Relaxed structures: YNi

In YNi, every Ni atom was replaced by Co or Pd. Each began in the structure of YNi, and the atoms and the lattice relaxed within its symmetry.

YNi (Cmcm), relaxed in r2SCAN (our DFT code):
{"group": "Cmcm", "cell": {"a": 3.85, "b": 10.389, "c": 4.027}, "sites": [["Ni", "4c", 0, 0.432, 0.25], ["Y", "4c", 0, 0.1399, 0.25]]}

YNi (Cmcm), relaxed in PBEsol (our DFT code):
{"group": "Cmcm", "cell": {"a": 3.688, "b": 10.056, "c": 4.163}, "sites": [["Ni", "4c", 0, 0.4292, 0.25], ["Y", "4c", 0, 0.1397, 0.25]]}

YNi (Cmcm), relaxed in rev-vdW-DF2 (VASP) (doubtful: it relaxed to a cell whose proportions differ from the given one's by over 8%):
{"group": "Cmcm", "cell": {"a": 3.687, "b": 10.121, "c": 4.21}, "sites": [["Ni", "4c", 0, 0.4264, 0.75], ["Y", "4c", 0, 0.1393, 0.75]]}

YNi (Cmcm), relaxed in r2SCAN+rVV10 (our DFT code):
{"group": "Cmcm", "cell": {"a": 3.831, "b": 10.342, "c": 4.013}, "sites": [["Ni", "4c", 0, 0.4315, 0.25], ["Y", "4c", 0, 0.1402, 0.25]]}

YNi (Cmcm), relaxed in MS-B86bl (VASP):
{"group": "Cmcm", "cell": {"a": 3.852, "b": 10.374, "c": 4.057}, "sites": [["Ni", "4c", 0, 0.4327, 0.25], ["Y", "4c", 0, 0.1397, 0.25]]}

YNi (Cmcm), relaxed in HSE06 (our DFT code) (doubtful: it relaxed to a cell whose proportions differ from the given one's by over 8%):
{"group": "Cmcm", "cell": {"a": 3.695, "b": 10.045, "c": 4.307}, "sites": [["Ni", "4c", 0, 0.4261, 0.75], ["Y", "4c", 0, 0.1376, 0.75]]}

YCo (Cmcm), relaxed in rev-vdW-DF2 (VASP):
{"group": "Cmcm", "cell": {"a": 3.991, "b": 10.17, "c": 3.835}, "sites": [["Co", "4c", 0, 0.4413, 0.75], ["Y", "4c", 0, 0.1446, 0.75]]}

YCo (Cmcm), relaxed in r2SCAN+rVV10 (our DFT code):
{"group": "Cmcm", "cell": {"a": 4.104, "b": 10.061, "c": 3.843}, "sites": [["Co", "4c", 0, 0.4474, 0.75], ["Y", "4c", 0, 0.1453, 0.75]]}

YCo (Cmcm), relaxed in MS-B86bl (VASP):
{"group": "Cmcm", "cell": {"a": 4.068, "b": 10.269, "c": 3.859}, "sites": [["Co", "4c", 0, 0.4461, 0.25], ["Y", "4c", 0, 0.1432, 0.25]]}

YPd (Cmcm), relaxed in rev-vdW-DF2 (VASP):
{"group": "Cmcm", "cell": {"a": 3.689, "b": 10.47, "c": 4.553}, "sites": [["Pd", "4c", 0, 0.4135, 0.75], ["Y", "4c", 0, 0.1374, 0.75]]}

YPd (Cmcm), relaxed in r2SCAN+rVV10 (our DFT code):
{"group": "Cmcm", "cell": {"a": 3.699, "b": 10.428, "c": 4.561}, "sites": [["Pd", "4c", 0, 0.4144, 0.25], ["Y", "4c", 0, 0.1372, 0.25]]}

YPd (Cmcm), relaxed in MS-B86bl (VASP):
{"group": "Cmcm", "cell": {"a": 3.741, "b": 10.52, "c": 4.574}, "sites": [["Pd", "4c", 0, 0.4165, 0.75], ["Y", "4c", 0, 0.1374, 0.75]]}

YPd (Cmcm), held on the lattice of YNi, relaxed in r2SCAN (our DFT code):
{"group": "Cmcm", "cell": {"a": 3.853, "b": 10.383, "c": 4.026}, "sites": [["Pd", "4c", 0, 0.4117, 0.75], ["Y", "4c", 0, 0.1402, 0.75]]}

YPd (Cmcm), held on the lattice of YNi, relaxed in PBEsol (our DFT code):
{"group": "Cmcm", "cell": {"a": 3.694, "b": 10.072, "c": 4.151}, "sites": [["Pd", "4c", 0, 0.4123, 0.75], ["Y", "4c", 0, 0.1397, 0.75]]}

YPd (Cmcm), held on the lattice of YNi, relaxed in rev-vdW-DF2 (VASP) (doubtful: it relaxed to a cell whose proportions differ from the given one's by over 8%):
{"group": "Cmcm", "cell": {"a": 3.686, "b": 10.124, "c": 4.21}, "sites": [["Pd", "4c", 0, 0.4117, 0.25], ["Y", "4c", 0, 0.1394, 0.25]]}

YPd (Cmcm), held on the lattice of YNi, relaxed in r2SCAN+rVV10 (our DFT code):
{"group": "Cmcm", "cell": {"a": 3.833, "b": 10.347, "c": 4.01}, "sites": [["Pd", "4c", 0, 0.4116, 0.25], ["Y", "4c", 0, 0.1402, 0.25]]}

YPd (Cmcm), held on the lattice of YNi, relaxed in MS-B86bl (VASP):
{"group": "Cmcm", "cell": {"a": 3.85, "b": 10.378, "c": 4.057}, "sites": [["Pd", "4c", 0, 0.4136, 0.75], ["Y", "4c", 0, 0.1406, 0.75]]}

YPd (Cmcm), held on the lattice of YNi, relaxed in HSE06 (our DFT code) (doubtful: it relaxed to a cell whose proportions differ from the given one's by over 8%):
{"group": "Cmcm", "cell": {"a": 3.693, "b": 10.058, "c": 4.303}, "sites": [["Pd", "4c", 0, 0.4126, 0.75], ["Y", "4c", 0, 0.1387, 0.75]]}
